Relaxed structures: Ti5Te2Se2

Films of Ti5Te2Se2 with (110) faces were cut to different thicknesses. Each has the bulk's composition, and bare surfaces. Indices refer to the conventional cell of the ordered crystal (C2/m). The in-plane lattice was held at the bulk's, and all atoms relaxed.

The (110) surface of Ti5Te2Se2 (C2/m), 6.7 Å film, relaxed in PBEsol:
18
Lattice="7.1116 0.0005 0 -0.803 7.1669 0 0 0 18.7886" pbc="T T F"
Ti 1.816 0.82 6.918
Se 4.142 1.808 6.908
Ti 6.465 5.569 7.018
Te 0.568 3.154 7.193
Te 3.917 5.512 7.734
Ti 6.278 0.746 7.807
Ti 5.326 3.289 8.763
Se 0.559 6.571 8.859
Ti 3.623 0.555 9.124
Ti 0.848 1.77 9.664
Se 3.109 2.921 9.93
Ti 5.453 6.204 10.025
Ti 5.304 1.58 10.982
Te -0.25 3.98 11.054
Te 3.1 6.339 11.595
Ti 4.314 3.923 11.771
Se 0.329 0.517 11.881
Ti 2.655 1.505 11.871

The (110) surface of Ti5Te2Se2 (C2/m), 10.0 Å film, relaxed in PBEsol:
27
Lattice="7.1116 0.0005 0 -0.803 7.1669 0 0 0 22.1278" pbc="T T F"
Ti 1.808 0.902 6.9
Se 4.147 1.882 6.871
Ti 6.472 5.621 7.02
Te 0.581 3.212 7.349
Te 3.91 5.537 7.694
Ti 6.272 0.787 7.822
Ti 5.237 3.281 8.77
Se 0.57 6.66 8.83
Ti 3.654 0.64 9.059
Ti 0.88 1.765 9.821
Ti 5.451 6.212 9.991
Se 3.172 2.834 10.229
Te -0.23 4.042 10.852
Ti 5.351 1.55 11.064
Te 3.018 6.225 11.276
Se 0.418 0.267 11.899
Ti 4.448 4.056 12.137
Ti 2.71 1.336 12.306
Ti -0.064 2.46 13.068
Se 2.217 3.607 13.298
Ti 4.662 6.987 13.358
Ti 4.43 2.314 14.305
Te 5.989 4.731 14.434
Te 2.207 7.055 14.779
Ti 3.427 4.647 15.108
Ti 1.782 2.198 15.228
Se 6.554 1.218 15.257

The (110) surface of Ti5Te2Se2 (C2/m), 13.4 Å film, relaxed in PBEsol:
36
Lattice="7.1116 0.0005 0 -0.803 7.1669 0 0 0 25.467" pbc="T T F"
Ti 1.809 0.896 6.897
Se 4.145 1.88 6.872
Ti 6.475 5.617 7.001
Te 0.576 3.212 7.322
Te 3.921 5.529 7.699
Ti 6.275 0.78 7.819
Ti 5.252 3.271 8.77
Se 0.555 6.647 8.829
Ti 3.645 0.622 9.045
Ti 0.877 1.767 9.778
Ti 5.456 6.211 10.006
Se 3.163 2.843 10.198
Te -0.255 4.002 10.891
Ti 5.339 1.549 11.05
Te 3.011 6.212 11.264
Se 0.433 0.341 11.895
Ti 4.371 4.004 12.131
Ti 2.746 1.394 12.262
Ti -0.036 2.481 13.205
Ti 4.648 7.039 13.336
Se 2.277 3.534 13.572
Te 6.008 4.83 14.203
Ti 4.482 2.326 14.417
Te 2.162 7.04 14.576
Se 6.659 1.033 15.269
Ti 3.563 4.832 15.461
Ti 1.833 2.109 15.689
Ti 6.177 3.254 16.422
Se 1.352 4.395 16.638
Ti 4.57 0.604 16.697
Ti 3.546 3.096 17.648
Te 5.098 5.514 17.768
Te 2.134 0.664 18.145
Ti 2.544 5.425 18.466
Se 5.677 1.996 18.595
Ti 0.901 2.979 18.57
